Relaxed structures: YOs2

Superlattices of YOs2 and LaOs2 were built with (001) interfaces. Each has n planes of Y and then n of La, and n was varied. Each stands free: its atoms and lattice relaxed, so the two kinds of layer share one in-plane lattice. The two pure crystals are given unstrained, in the same structure.

YOs2 (Fd-3m), relaxed in HISS:
{"group": "Fd-3m", "origin": 2, "cell": {"a": 7.499}, "sites": [["Os", "16d", 0, 0, 0.5], ["Y", "8a", 0.125, 0.125, 0.125]]}

YOs2 (Fd-3m), relaxed in HSE06:
{"group": "Fd-3m", "origin": 2, "cell": {"a": 7.517}, "sites": [["Os", "16d", 0, 0, 0.5], ["Y", "8a", 0.125, 0.125, 0.125]]}

LaYOs4 (F-43m), 1 + 1 superlattice, relaxed in r2SCAN:
{"group": "F-43m", "cell": {"a": 7.644}, "sites": [["La", "4d", 0.25, 0.25, 0.75], ["Os", "16e", 0.1253, 0.1253, 0.1253], ["Y", "4b", 0, 0, 0.5]]}

LaYOs4 (F-43m), 1 + 1 superlattice, relaxed in HISS:
{"group": "F-43m", "cell": {"a": 7.597}, "sites": [["La", "4d", 0.25, 0.25, 0.75], ["Os", "16e", 0.1251, 0.1251, 0.1251], ["Y", "4b", 0, 0, 0.5]]}

LaYOs4 (F-43m), 1 + 1 superlattice, relaxed in HSE06:
{"group": "F-43m", "cell": {"a": 7.612}, "sites": [["La", "4d", 0.25, 0.25, 0.75], ["Os", "16e", 0.1252, 0.1252, 0.1252], ["Y", "4b", 0, 0, 0.5]]}

LaYOs4 (Pmma), 2 + 2 superlattice, relaxed in r2SCAN:
{"group": "Pmma", "cell": {"a": 5.283, "b": 5.402, "c": 7.83}, "sites": [["La", "2e", 0.25, 0, 0.6208], ["Os", "2a", 0, 0, 0], ["Os", "2d", 0, 0.5, 0.5], ["Os", "4k", 0.25, 0.2654, 0.2356], ["Y", "2f", 0.25, 0.5, 0.873]]}

LaYOs4 (Pmma), 2 + 2 superlattice, relaxed in HSE06:
{"group": "Pmma", "cell": {"a": 5.152, "b": 5.318, "c": 8.086}, "sites": [["La", "2e", 0.25, 0, 0.6219], ["Os", "2a", 0, 0, 0], ["Os", "2d", 0, 0.5, 0.5], ["Os", "4k", 0.25, 0.268, 0.2368], ["Y", "2f", 0.25, 0.5, 0.8737]]}

LaOs2 (Fd-3m), unstable to distortion according to a learned potential, relaxed in HISS:
{"group": "Fd-3m", "origin": 2, "cell": {"a": 7.681}, "sites": [["La", "8a", 0.125, 0.125, 0.125], ["Os", "16d", 0, 0, 0.5]]}
